Relaxed structures: Ba2Pt3Ga

One point defect at a time was put into Ba2Pt3Ga: Ba vacancy (next to 4 Ga and 8 Pt); Pt vacancy (next to 3 Pt); Ba interstitial. The perfect cell has 24 atoms. Its lattice was held, and the atoms relaxed.

Ba2Pt3Ga (Pmm2), relaxed in r2SCAN:
{"group": "Pmm2", "cell": {"a": 4.316, "b": 4.609, "c": 7.896}, "sites": [["Ba", "1a", 0, 0, 0.0006], ["Ba", "1c", 0.5, 0, 0.4635], ["Ga", "1d", 0.5, 0.5, 0.8138], ["Pt", "1b", 0, 0.5, 0.3258], ["Pt", "1b", 0, 0.5, 0.6567], ["Pt", "1d", 0.5, 0.5, 0.1227]]}

A neutral Ba vacancy (next to 4 Ga and 8 Pt) in Ba2Pt3Ga (Pmm2), 24-atom cell, relaxed in r2SCAN:
{"group": "Fmm2", "cell": {"a": 9.217, "b": 17.265, "c": 15.792}, "sites": [["Ba", "4a", 0, 0, 0.4991], ["Ba", "8c", 0, 0.123, 0.7736], ["Ba", "8c", 0, 0.1235, 0.2679], ["Ba", "8c", 0, 0.2478, 0.0004], ["Ga", "16e", 0.2437, 0.1178, 0.0901], ["Pt", "8b", 0.25, 0.25, 0.1656], ["Pt", "8b", 0.25, 0.25, 0.3324], ["Pt", "8d", 0.244, 0, 0.6796], ["Pt", "8d", 0.249, 0, 0.3451], ["Pt", "16e", 0.244, 0.1277, 0.4364]]}

A neutral Ba vacancy (next to 4 Ga and 8 Pt) in Ba2Pt3Ga (Pmm2), 24-atom cell, relaxed in PBEsol:
{"group": "Fmm2", "cell": {"a": 9.05, "b": 17.065, "c": 15.728}, "sites": [["Ba", "4a", 0, 0, 0.4984], ["Ba", "8c", 0, 0.1235, 0.2686], ["Ba", "8c", 0, 0.1237, 0.7726], ["Ba", "8c", 0, 0.2485, 0.0004], ["Ga", "16e", 0.2414, 0.1166, 0.0899], ["Pt", "8b", 0.25, 0.25, 0.1649], ["Pt", "8b", 0.25, 0.25, 0.3311], ["Pt", "8d", 0.2445, 0, 0.6823], ["Pt", "8d", 0.2499, 0, 0.8469], ["Pt", "16e", 0.2448, 0.1286, 0.4357]]}

A neutral Pt vacancy (next to 3 Pt) in Ba2Pt3Ga (Pmm2), 24-atom cell, relaxed in r2SCAN:
{"group": "Fmm2", "cell": {"a": 9.217, "b": 17.265, "c": 15.792}, "sites": [["Ba", "8b", 0.25, 0.25, 0.2497], ["Ba", "8d", 0.2457, 0, 0.7514], ["Ba", "16e", 0.2443, 0.1253, 0.5175], ["Ga", "8c", 0, 0.1212, 0.8448], ["Ga", "8c", 0, 0.1324, 0.3431], ["Pt", "4a", 0, 0, 0.0895], ["Pt", "4a", 0, 0, 0.4022], ["Pt", "4a", 0, 0, 0.9262], ["Pt", "8c", 0, 0.1216, 0.1893], ["Pt", "8c", 0, 0.1335, 0.6915], ["Pt", "8c", 0, 0.2451, 0.9224], ["Pt", "8c", 0, 0.2457, 0.0869]]}

A neutral Pt vacancy (next to 3 Pt) in Ba2Pt3Ga (Pmm2), 24-atom cell, relaxed in PBEsol:
{"group": "Fmm2", "cell": {"a": 9.05, "b": 17.065, "c": 15.728}, "sites": [["Ba", "8b", 0.25, 0.25, 0.2486], ["Ba", "8d", 0.2469, 0, 0.2511], ["Ba", "16e", 0.2442, 0.1251, 0.0176], ["Ga", "8c", 0, 0.1213, 0.3442], ["Ga", "8c", 0, 0.1328, 0.843], ["Pt", "4a", 0, 0, 0.427], ["Pt", "4a", 0, 0, 0.5895], ["Pt", "4a", 0, 0, 0.9037], ["Pt", "8c", 0, 0.1219, 0.6887], ["Pt", "8c", 0, 0.1317, 0.1904], ["Pt", "8c", 0, 0.2448, 0.4241], ["Pt", "8c", 0, 0.2463, 0.5877]]}

A neutral Ba interstitial in Ba2Pt3Ga (Pmm2), 24-atom cell, relaxed in r2SCAN:
{"group": "Fmm2", "cell": {"a": 9.217, "b": 17.265, "c": 15.792}, "sites": [["Ba", "4a", 0, 0, 0.1568], ["Ba", "4a", 0, 0, 0.5], ["Ba", "4a", 0, 0, 0.702], ["Ba", "8c", 0, 0.1355, 0.8747], ["Ba", "8c", 0, 0.1372, 0.3571], ["Ba", "8c", 0, 0.2498, 0.6343], ["Ga", "8b", 0.25, 0.25, 0.4655], ["Ga", "8d", 0.1664, 0, 0.9752], ["Pt", "8b", 0.25, 0.25, 0.3079], ["Pt", "8d", 0.2383, 0, 0.329], ["Pt", "16e", 0.2477, 0.1236, 0.7104], ["Pt", "16e", 0.2488, 0.1253, 0.0455]]}

A neutral Ba interstitial in Ba2Pt3Ga (Pmm2), 24-atom cell, relaxed in PBEsol:
{"group": "Fmm2", "cell": {"a": 9.05, "b": 17.065, "c": 15.728}, "sites": [["Ba", "4a", 0, 0, 0.4049], ["Ba", "4a", 0, 0, 0.7451], ["Ba", "4a", 0, 0, 0.9455], ["Ba", "8c", 0, 0.135, 0.1196], ["Ba", "8c", 0, 0.137, 0.6046], ["Ba", "8c", 0, 0.2495, 0.3811], ["Ga", "8b", 0.25, 0.25, 0.2119], ["Ga", "8d", 0.1619, 0, 0.2227], ["Pt", "8b", 0.25, 0.25, 0.0535], ["Pt", "8d", 0.2389, 0, 0.5759], ["Pt", "16e", 0.248, 0.1225, 0.9581], ["Pt", "16e", 0.25, 0.1249, 0.7935]]}
